Relaxed structures: InAl4P5

In InAl4P5, every P atom was replaced by N or Sb. Each began in the structure of InAl4P5, and the atoms and the lattice relaxed within its symmetry.

InAl4P5 (R3m), relaxed in PBEsol (VASP):
{"group": "R3m", "cell": {"a": 3.924, "c": 48.11}, "sites": [["Al", "3a", 0, 0, 0.2008], ["Al", "3a", 0, 0, 0.5993], ["Al", "3a", 0, 0, 0.8024], ["Al", "3a", 0, 0, 0.9978], ["In", "3a", 0, 0, 0.3995], ["P", "3a", 0, 0, 0.1515], ["P", "3a", 0, 0, 0.3468], ["P", "3a", 0, 0, 0.55], ["P", "3a", 0, 0, 0.7536], ["P", "3a", 0, 0, 0.9485]]}

InAl4N5 (R3m), relaxed in PBEsol (VASP):
{"group": "R3m", "cell": {"a": 3.173, "c": 39.282}, "sites": [["Al", "3a", 0, 0, 0.0044], ["Al", "3a", 0, 0, 0.1958], ["Al", "3a", 0, 0, 0.4016], ["Al", "3a", 0, 0, 0.7988], ["In", "3a", 0, 0, 0.6009], ["N", "3a", 0, 0, 0.0526], ["N", "3a", 0, 0, 0.2432], ["N", "3a", 0, 0, 0.4497], ["N", "3a", 0, 0, 0.6561], ["N", "3a", 0, 0, 0.8469]]}
